Relaxed structures from a DFT study of interstitial H in Ta3N5 (Cmcm)

They can include metastable forms and reference structures, such as a clean host or a free molecule. Learned potentials proposed many of the starting structures, and made any amorphous part.

A periodic cell (HN50Ta30, charge +1), relaxed in r2SCAN:
81
Lattice="0 -10.2616 0 0 0 10.2984 -9.6807 -5.1308 0" pbc="T T T"
Ta -7.76 -11.636 0.615
Ta -3.888 -11.633 0.624
Ta -5.811 -6.506 0.61
Ta -1.938 -6.503 0.625
Ta -0.008 -1.461 0.568
N -5.824 -12.231 0.757
N -7.744 -7.116 0.753
N -3.879 -7.101 0.766
N -0.016 -7.142 0.756
N -1.943 -1.95 0.767
N -9.315 -14.922 1.213
N -7.767 -9.784 1.221
N -3.888 -9.78 1.228
N -5.923 -4.651 1.227
N -1.939 -4.647 1.221
H -8.283 -4.731 1.396
N -7.757 -12.672 2.577
Ta -7.761 -8.251 2.576
Ta -3.903 -8.244 2.576
Ta -0.022 -8.193 2.628
N -5.823 -7.566 2.577
N -1.947 -7.57 2.58
Ta -5.832 -3.101 2.578
Ta -1.96 -3.116 2.583
N -3.886 -2.44 2.571
N -0.012 -2.433 2.564
N -7.749 -9.772 3.928
N -3.871 -9.777 3.927
N -0.043 -9.768 3.905
N -5.807 -4.642 3.921
N -1.952 -4.65 3.925
N -5.814 -12.225 4.386
N -7.757 -7.095 4.381
N -3.885 -7.098 4.387
N -0.006 -7.088 4.386
N -1.945 -1.973 4.383
Ta -7.736 -11.616 4.54
Ta -3.877 -11.627 4.534
Ta -5.819 -6.494 4.529
Ta -1.961 -6.495 4.539
Ta -0.011 -1.367 4.515
Ta -7.746 -8.879 5.771
Ta -3.875 -8.893 5.766
Ta -0.001 -8.89 5.758
Ta -5.809 -3.76 5.764
Ta -1.942 -3.759 5.768
N -7.747 -13.416 5.908
N -5.808 -8.287 5.913
N -1.933 -8.289 5.912
N -3.872 -3.159 5.911
N -0.005 -3.149 5.904
N -7.741 -10.734 6.375
N -3.876 -10.743 6.375
N -9.661 -5.608 6.36
N -5.825 -5.609 6.371
N -1.937 -5.613 6.377
N -9.675 -12.981 7.729
N -5.801 -12.954 7.72
Ta -7.716 -12.273 7.717
Ta -3.86 -12.275 7.725
N -7.751 -7.812 7.725
N -3.867 -7.823 7.727
Ta -5.802 -7.142 7.719
Ta -1.946 -7.145 7.719
N -1.934 -2.708 7.726
Ta -0.004 -2.004 7.701
N -7.747 -10.745 9.068
N -3.875 -10.747 9.075
N -5.781 -5.614 9.072
N -1.936 -5.62 9.074
N -0.128 -0.482 9.081
N -7.739 -13.416 9.521
N -5.81 -8.297 9.531
N -1.936 -8.303 9.549
N -3.876 -3.165 9.546
N -0.003 -3.146 9.544
Ta -0.008 -8.865 9.587
Ta -7.74 -8.901 9.674
Ta -3.883 -8.899 9.683
Ta -5.82 -3.762 9.676
Ta -1.958 -3.773 9.675

A periodic cell (HN50Ta30, charge -1), relaxed in r2SCAN:
81
Lattice="0 -10.2616 0 0 0 10.2984 -9.6807 -5.1308 0" pbc="T T T"
Ta -7.762 -11.635 0.608
Ta -3.848 -11.633 0.608
Ta -9.654 -6.53 0.631
Ta -1.963 -6.529 0.631
Ta -5.81 -6.434 0.57
N -5.808 -12.183 0.737
N -7.716 -7.114 0.736
N -3.91 -7.118 0.745
N -0.026 -7.112 0.749
N -1.914 -1.988 0.748
N -7.791 -9.782 1.182
N -3.834 -9.786 1.18
N -0.002 -9.796 1.212
N -1.944 -4.667 1.214
N -5.814 -4.59 1.196
Ta -5.823 -13.325 2.553
N -7.762 -12.679 2.552
H -5.795 -9.305 2.578
Ta -7.556 -8.267 2.556
Ta -4.097 -8.258 2.556
Ta -0.06 -8.253 2.553
N -9.637 -7.6 2.555
N -1.99 -7.627 2.555
N -5.827 -7.176 2.552
Ta -1.905 -3.119 2.556
N -3.861 -2.417 2.554
N -9.668 -14.927 3.903
N -7.801 -9.784 3.932
N -3.825 -9.787 3.933
N -1.936 -4.668 3.902
N -5.812 -4.589 3.917
N -5.812 -12.184 4.368
N -7.717 -7.114 4.372
N -3.911 -7.117 4.358
N -0.025 -7.113 4.359
N -1.917 -1.987 4.359
Ta -7.765 -11.632 4.512
Ta -3.853 -11.631 4.51
Ta -9.656 -6.529 4.483
Ta -1.965 -6.53 4.485
Ta -5.814 -6.433 4.543
Ta -0.006 -8.913 5.739
Ta -1.926 -3.783 5.739
Ta -7.742 -8.905 5.752
Ta -3.873 -8.91 5.75
Ta -5.806 -3.724 5.753
N -7.752 -13.416 5.887
N -9.673 -8.303 5.889
N -5.804 -8.274 5.915
N -1.937 -8.304 5.886
N -3.856 -3.158 5.888
N -1.948 -5.632 6.344
N -0.001 -0.498 6.346
N -7.745 -10.75 6.367
N -3.871 -10.752 6.367
N -5.807 -5.563 6.382
N -5.803 -12.934 7.707
Ta -7.745 -12.282 7.709
Ta -3.842 -12.287 7.708
N -7.741 -7.812 7.702
N -3.861 -7.816 7.702
N -0.001 -7.847 7.705
Ta -9.662 -7.15 7.706
Ta -1.926 -7.154 7.705
Ta -5.792 -7.141 7.703
N -1.921 -2.721 7.707
N -7.748 -10.75 9.045
N -3.86 -10.754 9.044
N -5.802 -5.564 9.024
N -9.668 -5.629 9.062
N -1.937 -5.634 9.065
N -7.755 -13.416 9.53
N -9.673 -8.305 9.522
N -5.807 -8.275 9.492
N -1.941 -8.306 9.523
N -3.857 -3.163 9.524
Ta -7.744 -8.903 9.658
Ta -3.878 -8.908 9.66
Ta -0.012 -8.912 9.668
Ta -1.929 -3.783 9.666
Ta -5.809 -3.725 9.652

A periodic cell (HN50Ta30, atomic moments summing to 0.6 μB), relaxed in r2SCAN:
81
Lattice="0 -10.2616 0 0 0 10.2984 -9.6807 -5.1308 0" pbc="T T T"
Ta -7.75 -11.633 0.602
Ta -3.858 -11.636 0.598
Ta -9.668 -6.504 0.603
Ta -5.809 -6.471 0.579
Ta -1.946 -6.507 0.608
N -5.808 -12.211 0.741
N -7.738 -7.1 0.732
N -3.887 -7.104 0.739
N -0.011 -7.099 0.747
N -1.926 -1.974 0.748
N -7.768 -9.775 1.199
N -3.844 -9.781 1.194
N 0.001 -9.781 1.207
N -1.946 -4.652 1.208
N -5.813 -4.628 1.204
N -7.751 -12.686 2.555
H -5.729 -9.405 2.551
Ta -7.732 -8.243 2.554
Ta -3.936 -8.247 2.554
Ta -0.026 -8.245 2.554
N -9.666 -7.573 2.555
N -1.957 -7.585 2.555
N -5.823 -7.418 2.555
Ta -5.822 -3.096 2.555
Ta -1.941 -3.115 2.555
N -3.871 -2.427 2.555
N -9.673 -14.912 3.907
N -7.767 -9.775 3.913
N -3.835 -9.78 3.919
N -1.939 -4.652 3.905
N -5.809 -4.629 3.911
N -5.81 -12.211 4.367
N -7.739 -7.102 4.377
N -3.888 -7.104 4.369
N -0.012 -7.1 4.362
N -1.928 -1.974 4.361
Ta -7.754 -11.631 4.514
Ta -3.861 -11.634 4.516
Ta -9.671 -6.503 4.51
Ta -5.811 -6.471 4.535
Ta -1.949 -6.506 4.506
Ta -0.004 -8.894 5.745
Ta -1.933 -3.767 5.747
Ta -7.747 -8.891 5.753
Ta -3.871 -8.895 5.754
Ta -5.81 -3.742 5.752
N -7.747 -13.412 5.889
N -9.68 -8.293 5.893
N -5.806 -8.285 5.905
N -1.935 -8.292 5.892
N -3.867 -3.154 5.89
N -7.753 -10.742 6.357
N -3.87 -10.745 6.36
N -5.811 -5.592 6.367
N -1.942 -5.616 6.352
N -0.004 -0.482 6.354
N -5.807 -12.95 7.706
Ta -7.741 -12.274 7.707
Ta -3.856 -12.278 7.707
N -7.746 -7.822 7.705
N -3.867 -7.822 7.706
N 0 -7.831 7.706
Ta -9.672 -7.145 7.706
Ta -5.797 -7.147 7.706
Ta -1.925 -7.145 7.707
N -1.932 -2.704 7.706
N -3.86 -10.745 9.05
N -5.807 -5.593 9.042
N -7.75 -10.742 9.052
N -9.677 -5.613 9.055
N -1.936 -5.617 9.057
N -7.748 -13.413 9.525
N -5.808 -8.286 9.508
N -1.937 -8.294 9.521
N -3.868 -3.156 9.523
N -0.001 -3.163 9.52
Ta -7.75 -8.89 9.654
Ta -3.874 -8.893 9.654
Ta -0.007 -8.894 9.662
Ta -1.937 -3.766 9.662
Ta -5.813 -3.744 9.658

A periodic cell (HN100Ta60, charge +1), relaxed in r2SCAN:
161
Lattice="5.8084 -5.1308 10.2984 5.8084 -5.1308 -10.2984 13.553 5.1308 0" pbc="T T T"
Ta 15.474 -1.37 -9.678
N 13.544 -1.971 -9.539
N 6.163 -4.664 -9.076
H 7.181 -4.737 -8.906
Ta 9.673 -3.105 -7.721
Ta 13.546 -3.116 -7.726
N 11.61 -2.438 -7.728
N 15.484 -2.432 -7.725
N 5.772 -4.636 -6.387
N 9.684 -4.647 -6.377
N 13.55 -4.649 -6.378
N 15.48 0.485 -6.373
N 9.681 -1.971 -5.909
N 13.55 -1.972 -5.914
N 17.422 -1.968 -5.913
N 21.293 -1.964 -5.918
Ta 9.678 -6.5 -5.775
Ta 7.756 -1.357 -5.761
Ta 11.618 -1.369 -5.768
Ta 15.484 -1.368 -5.769
Ta 19.355 -1.366 -5.777
Ta 5.806 -3.762 -4.52
Ta 9.68 -3.762 -4.531
Ta 13.554 -3.762 -4.535
Ta 17.426 -3.761 -4.533
Ta 15.485 1.366 -4.528
N 3.866 -3.16 -4.387
N 7.742 -3.161 -4.394
N 11.617 -3.164 -4.391
N 15.49 -3.16 -4.392
N 19.363 -3.153 -4.396
N 13.547 1.972 -4.388
N 9.678 -5.617 -3.925
N 13.56 -5.614 -3.928
N 7.753 -0.481 -3.922
N 11.616 -0.486 -3.927
N 15.484 -0.484 -3.925
N 19.368 -0.482 -3.934
N 11.618 -7.844 -2.569
Ta 9.667 -7.145 -2.582
Ta 13.57 -7.142 -2.583
N 5.809 -2.705 -2.58
N 9.68 -2.709 -2.576
N 13.552 -2.705 -2.577
N 17.426 -2.703 -2.578
N 21.298 -2.7 -2.575
Ta 3.873 -2.018 -2.577
Ta 7.749 -2.02 -2.575
Ta 11.62 -2.024 -2.581
Ta 15.49 -2.023 -2.578
Ta 19.36 -2.019 -2.578
N 11.613 2.423 -2.574
N 15.481 2.44 -2.572
Ta 13.542 3.124 -2.597
N 9.682 -5.623 -1.225
N 13.548 -5.614 -1.228
N 17.423 -5.616 -1.227
N 21.284 -5.615 -1.225
N 3.904 -0.484 -1.226
N 7.746 -0.486 -1.228
N 11.616 -0.484 -1.234
N 15.492 -0.486 -1.231
N 19.362 -0.486 -1.231
N 9.681 -8.309 -0.752
N 13.561 -8.288 -0.78
N 3.874 -3.166 -0.767
N 7.745 -3.163 -0.763
N 11.615 -3.156 -0.762
N 15.486 -3.163 -0.764
N 19.358 -3.161 -0.766
N 9.677 1.969 -0.758
N 13.55 1.983 -0.752
Ta 11.616 -8.865 -0.706
Ta 5.813 -3.767 -0.623
Ta 9.682 -3.766 -0.62
Ta 13.55 -3.763 -0.62
Ta 17.421 -3.765 -0.62
Ta 21.288 -3.765 -0.618
Ta 7.739 1.364 -0.62
Ta 11.598 1.355 -0.626
Ta 15.501 1.36 -0.626
Ta 9.679 -6.505 0.617
Ta 13.542 -6.502 0.614
Ta 17.417 -6.5 0.617
Ta 3.873 -1.378 0.61
Ta 7.745 -1.37 0.616
Ta 11.614 -1.368 0.619
Ta 15.486 -1.373 0.617
Ta 19.359 -1.371 0.615
Ta 13.544 3.667 0.566
N 15.494 3.143 0.75
N 11.608 -7.146 0.756
N 15.48 -7.104 0.758
N 5.807 -1.967 0.76
N 9.679 -1.977 0.756
N 13.549 -1.972 0.757
N 17.424 -1.973 0.757
N 21.297 -1.974 0.761
N 11.611 3.181 0.768
N 9.686 -4.655 1.225
N 13.535 -4.652 1.225
N 5.808 -4.649 1.22
N 17.416 -4.649 1.224
N 21.283 -4.65 1.227
N 3.771 0.479 1.224
N 7.742 0.481 1.223
N 11.608 0.489 1.219
N 15.486 0.479 1.219
Ta 11.603 -8.19 2.641
N 9.674 -7.575 2.578
N 13.551 -7.538 2.582
Ta 5.803 -3.114 2.568
Ta 9.675 -3.114 2.57
Ta 13.545 -3.114 2.57
Ta 17.414 -3.115 2.571
Ta 21.28 -3.114 2.575
N 3.869 -2.434 2.572
N 7.742 -2.432 2.571
N 11.613 -2.427 2.57
N 15.484 -2.429 2.571
N 19.355 -2.43 2.573
Ta 11.607 2.016 2.583
Ta 15.488 2.01 2.576
N 13.55 2.697 2.563
N 5.799 -4.652 3.918
N 9.672 -4.648 3.921
N 13.555 -4.644 3.923
N 17.42 -4.65 3.922
N 11.613 0.482 3.922
N 15.489 0.482 3.922
N 11.613 -7.085 4.392
N 5.806 -1.972 4.382
N 9.678 -1.974 4.384
N 13.549 -1.972 4.385
N 17.419 -1.973 4.385
N 21.289 -1.969 4.387
Ta 9.657 -6.49 4.541
Ta 7.742 -1.368 4.524
Ta 11.614 -1.371 4.529
Ta 15.484 -1.371 4.53
Ta 19.351 -1.373 4.525
Ta 5.809 -3.759 5.746
Ta 9.68 -3.757 5.763
Ta 13.553 -3.759 5.767
Ta 17.421 -3.765 5.763
Ta 15.489 1.368 5.762
N 3.873 -3.16 5.907
N 7.742 -3.159 5.907
N 11.617 -3.16 5.907
N 15.488 -3.156 5.909
N 9.67 -5.611 6.375
N 11.619 -0.482 6.371
N 15.487 -0.481 6.373
N 19.371 -0.478 6.37
N 9.684 -2.698 7.717
N 13.553 -2.702 7.724
Ta 11.624 -2.014 7.722
Ta 15.489 -2.015 7.723
N 19.249 -0.483 9.082
N 11.613 -3.163 9.539
Ta 9.68 -3.761 9.674

A periodic cell (HN100Ta60, charge -1), relaxed in r2SCAN:
161
Lattice="5.8084 -5.1308 10.2984 5.8084 -5.1308 -10.2984 13.553 5.1308 0" pbc="T T T"
Ta 15.501 -1.366 -9.668
N 13.56 -1.957 -9.533
N 5.829 -4.645 -9.068
Ta 9.681 -3.068 -7.724
Ta 13.558 -3.098 -7.724
N 11.62 -2.4 -7.724
N 15.5 -2.428 -7.724
N 5.83 -4.645 -6.379
N 9.68 -4.581 -6.354
N 13.534 -4.642 -6.38
N 15.494 0.488 -6.378
N 13.56 -1.957 -5.914
N 17.444 -1.959 -5.918
N 21.331 -1.98 -5.904
N 9.682 -1.916 -5.905
Ta 15.5 -1.366 -5.778
Ta 19.393 -1.381 -5.796
Ta 7.74 -1.346 -5.763
Ta 11.624 -1.343 -5.768
Ta 9.678 -6.427 -5.732
Ta 5.816 -3.761 -4.536
Ta 13.554 -3.756 -4.54
Ta 17.435 -3.753 -4.537
Ta 9.683 -3.716 -4.511
Ta 15.494 1.373 -4.533
N 3.879 -3.156 -4.391
N 15.494 -3.159 -4.399
N 19.372 -3.154 -4.392
N 7.744 -3.135 -4.387
N 11.624 -3.132 -4.388
N 13.558 1.978 -4.388
N 9.685 -5.559 -3.884
N 13.53 -5.605 -3.939
N 7.735 -0.461 -3.919
N 11.63 -0.46 -3.921
N 15.497 -0.481 -3.932
N 19.383 -0.481 -3.939
N 11.619 -7.816 -2.564
Ta 9.688 -7.135 -2.563
Ta 13.548 -7.126 -2.581
N 5.811 -2.684 -2.585
N 9.681 -2.664 -2.564
N 13.556 -2.691 -2.575
N 17.43 -2.697 -2.58
N 21.301 -2.689 -2.563
Ta 3.879 -2.004 -2.585
Ta 7.739 -1.995 -2.567
Ta 11.625 -1.999 -2.571
Ta 15.498 -2.014 -2.58
Ta 19.37 -2.01 -2.582
N 11.622 2.433 -2.568
N 15.492 2.442 -2.585
Ta 13.562 3.12 -2.566
N 3.876 -0.429 -1.265
N 9.678 -5.6 -1.213
N 13.544 -5.592 -1.23
N 17.439 -5.592 -1.228
N 21.307 -5.612 -1.217
N 7.723 -0.475 -1.21
N 11.621 -0.471 -1.221
N 15.508 -0.482 -1.242
N 19.348 -0.48 -1.243
N 9.687 -8.287 -0.757
N 13.552 -8.266 -0.761
N 15.489 -3.151 -0.761
N 19.366 -3.152 -0.761
N 3.874 -3.134 -0.787
N 7.736 -3.147 -0.761
N 11.608 -3.145 -0.758
N 13.563 1.976 -0.756
N 9.685 1.971 -0.749
Ta 11.624 -8.892 -0.613
Ta 5.805 -3.764 -0.623
Ta 21.302 -3.758 -0.616
Ta 9.671 -3.747 -0.61
Ta 13.548 -3.743 -0.619
Ta 17.43 -3.743 -0.616
Ta 7.744 1.375 -0.609
Ta 11.626 1.377 -0.612
Ta 15.496 1.366 -0.624
Ta 9.682 -6.486 0.624
Ta 13.549 -6.477 0.615
Ta 17.434 -6.474 0.62
Ta 11.604 -1.36 0.629
Ta 15.48 -1.357 0.614
Ta 19.372 -1.356 0.613
Ta 3.871 -1.296 0.584
Ta 13.585 3.75 0.648
Ta 7.71 -1.378 0.651
N 11.615 -7.09 0.764
N 15.492 -7.047 0.756
N 5.771 -1.98 0.763
N 9.66 -1.953 0.766
N 13.543 -1.96 0.758
N 21.304 -1.971 0.759
N 17.427 -1.944 0.762
N 11.636 3.171 0.769
N 15.523 3.151 0.755
N 5.862 -4.644 1.195
N 9.667 -4.634 1.229
N 13.537 -4.628 1.226
N 17.433 -4.623 1.228
N 21.302 -4.643 1.23
N 7.725 0.488 1.231
N 11.622 0.491 1.229
N 15.446 0.487 1.197
N 3.871 0.55 1.206
Ta 11.619 -8.234 2.575
N 9.683 -7.557 2.575
N 13.553 -7.533 2.575
Ta 5.585 -3.125 2.575
Ta 9.625 -3.096 2.575
Ta 13.534 -3.09 2.575
Ta 17.42 -3.078 2.574
Ta 21.295 -3.104 2.575
N 7.695 -2.453 2.575
N 11.601 -2.41 2.575
N 15.481 -2.411 2.574
N 19.366 -2.412 2.574
N 3.862 -2.031 2.574
H 17.442 0.959 2.58
Ta 11.663 2.029 2.575
Ta 15.69 2.007 2.575
N 13.605 2.676 2.575
N 9.668 -4.634 3.921
N 13.538 -4.629 3.924
N 17.433 -4.623 3.921
N 11.623 0.491 3.921
N 5.865 -4.645 3.956
N 15.442 0.486 3.954
N 11.615 -7.09 4.385
N 5.771 -1.979 4.386
N 9.66 -1.953 4.383
N 13.542 -1.96 4.392
N 21.304 -1.971 4.39
N 17.426 -1.943 4.386
Ta 9.681 -6.486 4.526
Ta 7.709 -1.378 4.5
Ta 11.604 -1.36 4.522
Ta 15.48 -1.356 4.538
Ta 19.37 -1.356 4.539
Ta 5.806 -3.764 5.773
Ta 9.672 -3.747 5.759
Ta 13.549 -3.742 5.767
Ta 17.431 -3.743 5.765
Ta 15.496 1.367 5.773
N 15.49 -3.152 5.911
N 3.875 -3.134 5.936
N 7.737 -3.146 5.911
N 11.609 -3.145 5.909
N 9.677 -5.599 6.362
N 11.62 -0.471 6.371
N 15.508 -0.482 6.392
N 19.346 -0.479 6.393
N 9.681 -2.664 7.715
N 13.556 -2.691 7.725
Ta 11.625 -1.999 7.722
Ta 15.498 -2.015 7.731
N 19.385 -0.482 9.088
N 11.623 -3.132 9.538
Ta 9.682 -3.717 9.661

A periodic cell (HN50Ta30, charge +1), relaxed in HSE06:
81
Lattice="0 -10.2616 0 0 0 10.2984 -9.6807 -5.1308 0" pbc="T T T"
Ta -7.754 -11.641 0.614
Ta -3.884 -11.636 0.62
Ta -5.81 -6.511 0.608
Ta -1.938 -6.507 0.621
Ta -0.008 -1.473 0.565
N -5.819 -12.242 0.762
N -7.744 -7.128 0.755
N -3.878 -7.11 0.769
N -0.014 -7.149 0.761
N -1.94 -1.961 0.772
N -9.334 -14.928 1.213
N -7.766 -9.788 1.213
N -3.884 -9.782 1.219
N -5.923 -4.654 1.218
N -1.94 -4.65 1.211
H -8.314 -4.735 1.383
N -7.753 -12.677 2.578
Ta -7.757 -8.258 2.575
Ta -3.901 -8.251 2.576
Ta -0.02 -8.193 2.634
N -5.818 -7.571 2.576
N -1.943 -7.571 2.579
Ta -5.827 -3.109 2.578
Ta -1.958 -3.123 2.582
N -3.882 -2.443 2.569
N -0.008 -2.438 2.565
N -7.747 -9.774 3.935
N -3.871 -9.779 3.935
N -0.043 -9.769 3.915
N -1.952 -4.651 3.933
N -5.807 -4.645 3.929
N -5.812 -12.234 4.381
N -7.756 -7.103 4.376
N -3.883 -7.106 4.383
N -0.005 -7.096 4.384
N -1.943 -1.981 4.379
Ta -7.733 -11.618 4.541
Ta -3.875 -11.63 4.537
Ta -5.817 -6.496 4.531
Ta -1.96 -6.496 4.542
Ta -0.008 -1.373 4.519
Ta -7.748 -8.876 5.767
Ta -3.877 -8.889 5.763
Ta -0.002 -8.885 5.759
Ta -5.81 -3.758 5.761
Ta -1.944 -3.755 5.765
N -7.748 -13.406 5.911
N -5.811 -8.277 5.917
N -1.935 -8.279 5.917
N -3.874 -3.149 5.914
N -0.007 -3.14 5.91
N -7.742 -10.732 6.367
N -3.875 -10.74 6.366
N -9.662 -5.604 6.354
N -5.825 -5.607 6.364
N -1.939 -5.61 6.37
N -9.679 -12.975 7.734
N -5.803 -12.95 7.72
Ta -7.715 -12.267 7.717
Ta -3.862 -12.268 7.724
N -7.755 -7.809 7.726
N -3.871 -7.819 7.727
Ta -5.805 -7.136 7.719
Ta -1.951 -7.138 7.719
N -1.936 -2.703 7.725
Ta -0.005 -1.996 7.702
N -7.747 -10.744 9.076
N -3.875 -10.744 9.082
N -5.781 -5.611 9.081
N -1.935 -5.616 9.08
N -0.123 -0.476 9.093
N -7.739 -13.407 9.514
N -5.81 -8.288 9.527
N -1.934 -8.294 9.545
N -3.876 -3.156 9.541
N -0.002 -3.136 9.543
Ta -0.006 -8.857 9.591
Ta -7.738 -8.9 9.676
Ta -3.883 -8.896 9.683
Ta -5.82 -3.758 9.678
Ta -1.96 -3.771 9.674

A periodic cell (HN50Ta30, charge -1), relaxed in HSE06:
81
Lattice="0 -10.2616 0 0 0 10.2984 -9.6807 -5.1308 0" pbc="T T T"
Ta -7.76 -11.634 0.604
Ta -3.849 -11.632 0.606
Ta -9.652 -6.534 0.628
Ta -1.961 -6.533 0.627
Ta -5.809 -6.441 0.572
N -5.808 -12.195 0.741
N -7.715 -7.124 0.739
N -3.908 -7.127 0.749
N -0.023 -7.121 0.754
N -1.914 -1.995 0.753
N -7.795 -9.784 1.171
N -3.83 -9.788 1.169
N 0.001 -9.799 1.202
N -1.947 -4.671 1.204
N -5.814 -4.593 1.185
Ta -5.821 -13.335 2.552
N -7.757 -12.682 2.551
H -5.794 -9.338 2.58
Ta -7.548 -8.273 2.556
Ta -4.1 -8.267 2.556
Ta -0.059 -8.259 2.553
N -9.637 -7.601 2.555
N -1.981 -7.621 2.555
N -5.822 -7.185 2.55
Ta -1.903 -3.126 2.554
N -3.86 -2.42 2.553
N -9.668 -14.93 3.911
N -7.808 -9.785 3.945
N -3.816 -9.789 3.945
N -1.94 -4.669 3.91
N -5.811 -4.593 3.926
N -5.81 -12.196 4.364
N -7.715 -7.123 4.37
N -3.91 -7.125 4.357
N -0.024 -7.123 4.355
N -1.916 -1.997 4.354
Ta -7.763 -11.633 4.512
Ta -3.852 -11.632 4.511
Ta -9.654 -6.533 4.486
Ta -1.964 -6.534 4.489
Ta -5.812 -6.439 4.54
Ta -7.746 -8.898 5.75
Ta -3.872 -8.903 5.748
Ta -0.008 -8.909 5.737
Ta -1.929 -3.778 5.737
Ta -5.808 -3.724 5.75
N -7.753 -13.406 5.89
N -9.677 -8.294 5.895
N -5.805 -8.268 5.917
N -1.937 -8.294 5.893
N -3.859 -3.148 5.893
N -1.948 -5.627 6.338
N 0.001 -0.494 6.34
N -7.747 -10.746 6.358
N -3.869 -10.748 6.359
N -5.807 -5.565 6.371
N -5.807 -12.93 7.707
Ta -7.748 -12.273 7.708
Ta -3.846 -12.277 7.708
N -7.748 -7.808 7.705
N -3.863 -7.811 7.705
N -0.004 -7.84 7.706
Ta -9.665 -7.141 7.707
Ta -5.794 -7.14 7.705
Ta -1.929 -7.145 7.707
N -1.926 -2.713 7.707
N -7.751 -10.746 9.05
N -3.857 -10.749 9.05
N -5.803 -5.565 9.034
N -9.668 -5.624 9.069
N -1.939 -5.627 9.072
N -7.754 -13.406 9.524
N -9.676 -8.294 9.517
N -5.806 -8.27 9.49
N -1.939 -8.297 9.518
N -3.86 -3.15 9.519
Ta -7.747 -8.899 9.66
Ta -3.875 -8.903 9.662
Ta -0.011 -8.907 9.67
Ta -1.931 -3.777 9.669
Ta -5.81 -3.724 9.653

A periodic cell (HN50Ta30, net moment 1 μB), relaxed in HSE06:
81
Lattice="0 -10.2616 0 0 0 10.2984 -9.6807 -5.1308 0" pbc="T T T"
Ta -7.754 -11.646 0.61
Ta -3.883 -11.631 0.619
Ta -5.808 -6.516 0.607
Ta -1.939 -6.513 0.63
Ta -0.013 -1.466 0.555
N -5.813 -12.239 0.77
N -7.751 -7.129 0.75
N -3.882 -7.109 0.773
N -0.009 -7.148 0.762
N -1.942 -1.96 0.775
N -9.324 -14.923 1.21
N -7.764 -9.788 1.213
N -3.886 -9.779 1.223
N -5.923 -4.656 1.22
N -1.932 -4.651 1.214
H -8.306 -4.727 1.384
N -7.743 -12.67 2.582
Ta -7.76 -8.254 2.567
Ta -3.902 -8.247 2.584
Ta -0.019 -8.19 2.628
N -5.824 -7.566 2.575
N -1.943 -7.575 2.58
Ta -5.823 -3.108 2.581
Ta -1.953 -3.124 2.588
N -3.877 -2.441 2.569
N -0.012 -2.433 2.568
N -7.751 -9.774 3.932
N -3.888 -9.776 3.936
N -0.047 -9.768 3.909
N -1.957 -4.655 3.934
N -5.812 -4.645 3.93
N -5.805 -12.233 4.381
N -7.762 -7.104 4.378
N -3.885 -7.104 4.389
N 0.001 -7.091 4.377
N -1.943 -1.98 4.383
Ta -7.731 -11.621 4.538
Ta -3.872 -11.627 4.539
Ta -5.817 -6.498 4.526
Ta -1.959 -6.505 4.545
Ta -0.002 -1.37 4.52
Ta -7.748 -8.875 5.76
Ta -3.874 -8.883 5.777
Ta -0.007 -8.877 5.751
Ta -5.816 -3.758 5.774
Ta -1.953 -3.76 5.768
N -7.746 -13.404 5.898
N -5.82 -8.279 5.915
N -1.937 -8.283 5.904
N -3.87 -3.15 5.909
N -0.011 -3.142 5.912
N -7.73 -10.733 6.368
N -3.868 -10.74 6.369
N -9.649 -5.6 6.355
N -5.823 -5.609 6.365
N -1.932 -5.617 6.372
N -9.675 -12.976 7.722
N -5.8 -12.955 7.721
Ta -7.72 -12.273 7.714
Ta -3.867 -12.268 7.729
N -7.761 -7.814 7.728
N -3.88 -7.829 7.722
Ta -1.941 -7.153 7.721
Ta -5.802 -7.145 7.72
N -1.938 -2.71 7.726
Ta -0.005 -1.997 7.692
N -7.75 -10.745 9.074
N -3.874 -10.741 9.083
N -5.778 -5.612 9.08
N -1.947 -5.623 9.08
N -0.126 -0.474 9.088
N -7.729 -13.401 9.526
N -5.817 -8.286 9.528
N -3.875 -3.156 9.547
N -0.007 -3.139 9.546
Ta -0.005 -8.851 9.577
N -1.939 -8.291 9.554
Ta -7.739 -8.896 9.672
Ta -3.877 -8.881 9.688
Ta -5.824 -3.757 9.681
Ta -1.962 -3.778 9.672
